Relaxed structures: Zr3SiO8

In Zr3SiO8, a fraction x of the Zr atoms was replaced by Hf. Every composition used one cell of 12 atoms with 3 of these sites, and the atoms and the lattice relaxed.

Zr3SiO8 (I-42m), relaxed in MS0 (VASP):
{"group": "I-42m", "cell": {"a": 4.965, "c": 10.488}, "sites": [["O", "8i", 0.1896, 0.1896, 0.8384], ["O", "8i", 0.2014, 0.2014, 0.5834], ["Si", "2b", 0, 0, 0.5], ["Zr", "2a", 0, 0, 0], ["Zr", "4d", 0, 0.5, 0.25]]}

HfZr2SiO8 (I-42m), relaxed in r2SCAN (our DFT code):
{"group": "I-42m", "cell": {"a": 4.956, "c": 10.427}, "sites": [["Hf", "2a", 0, 0, 0], ["O", "8i", 0.1888, 0.1888, 0.8393], ["O", "8i", 0.2021, 0.2021, 0.5835], ["Si", "2b", 0, 0, 0.5], ["Zr", "4d", 0, 0.5, 0.25]]}

HfZr2SiO8 (I-42m), relaxed in MS0 (VASP):
{"group": "I-42m", "cell": {"a": 4.95, "c": 10.42}, "sites": [["Hf", "2a", 0, 0, 0], ["O", "8i", 0.1885, 0.1885, 0.8397], ["O", "8i", 0.2029, 0.2029, 0.5832], ["Si", "2b", 0, 0, 0.5], ["Zr", "4d", 0, 0.5, 0.25]]}

Hf2ZrSiO8 (I-4), relaxed in r2SCAN (our DFT code):
{"group": "I-4", "cell": {"a": 4.945, "c": 10.417}, "sites": [["Hf", "2a", 0, 0, 0], ["Hf", "2d", 0, 0.5, 0.75], ["O", "8g", 0.1882, 0.1905, 0.8389], ["O", "8g", 0.202, 0.2027, 0.5836], ["Si", "2b", 0, 0, 0.5], ["Zr", "2c", 0, 0.5, 0.25]]}

Hf2ZrSiO8 (I-4), relaxed in MS0 (VASP):
{"group": "I-4", "cell": {"a": 4.931, "c": 10.399}, "sites": [["Hf", "2a", 0, 0, 0], ["Hf", "2d", 0, 0.5, 0.75], ["O", "8g", 0.1871, 0.1917, 0.839], ["O", "8g", 0.2028, 0.796, 0.4166], ["Si", "2b", 0, 0, 0.5], ["Zr", "2c", 0, 0.5, 0.25]]}

Hf3SiO8 (I-42m), relaxed in MS0 (VASP):
{"group": "I-42m", "cell": {"a": 4.912, "c": 10.377}, "sites": [["Hf", "2a", 0, 0, 0], ["Hf", "4d", 0, 0.5, 0.25], ["O", "8i", 0.1904, 0.1904, 0.8383], ["O", "8i", 0.204, 0.204, 0.5837], ["Si", "2b", 0, 0, 0.5]]}
